Trigonal ZrTi2B6 from first principles

This crystal was derived from TiB2 (P6/mmm) by replacing 33.3% of the Ti by Zr in an ordered pattern.

How was it computed?
VASP relaxed the cell in PBEsol, with PBE PAW potentials (B, Ti_sv, Zr_sv), a 520 eV cutoff, Gaussian smearing of 0.1 eV. A copy was also relaxed with the machine-learned potential PET-OMAD-S.

Computing times, on virtual CPUs of a shared server
Method | k-points | One run
PBEsol (VASP) | 8×8×8 | 93 s on 1 CPU
PET-OMAD-S | n/a | under 1 s on 1 CPU
One run is the wall time to compute the 9-atom cell from scratch, at fixed geometry with those k-points, plus any analysis of its bands, orbitals and charges, which differs between methods.

The thermal expansion is from quasi-harmonic theory to first order, for the perfect crystal. Against 85 measured crystals, PBEsol's mean coefficient was typically 8% off in insulators and 12% in metals, mostly too low, and one time in ten a quarter off or more. The phonons were computed in supercells, with k-meshes of their own. The learned potential's expansion is only a rough guide: typically 10% off PBEsol's, and at times a third or more. The heat capacity is that of harmonic phonons and any free electrons at the static lattice, with the work of expansion. Against 97 measured crystals, PBEsol's heat capacity was typically 1.5% off, and one time in ten 5% or more.

Where are the atoms?
The crystal is trigonal (R-3m). Its primitive cell in fractional coordinates:
a, b, c = 4.518, 4.518, 4.518 Å; α, β, γ = 72.07°, 72.07°, 72.07°
B 0.1696 0.5 0.8304
B 0.5 0.8304 0.1696
B 0.8304 0.1696 0.5
B 0.5 0.1696 0.8304
B 0.8304 0.5 0.1696
B 0.1696 0.8304 0.5
Zr 0 0 0
Ti 0.3325 0.3325 0.3325
Ti 0.6675 0.6675 0.6675

What does the calculation predict?
Method | Formation energy (eV/atom) | Volume per atom (Å³) | Mean linear thermal expansion coefficient at 300 K (10⁻⁶/K) | Heat capacity at constant pressure at 300 K (J/(K·mol of atoms))
PBEsol | −1.067 | 9.01 | 4.72 | 15.1
PET-OMAD-S | −1.076 | 9.03 | 3.99 | 15.5

It has no band gap in PBEsol.

What is known of its stability?
At 0 K, PBEsol finds no imaginary vibration at the zone centre. Its PBEsol energy of mixing from TiB2 and ZrB2 in the P6/mmm structure is +43 meV/atom.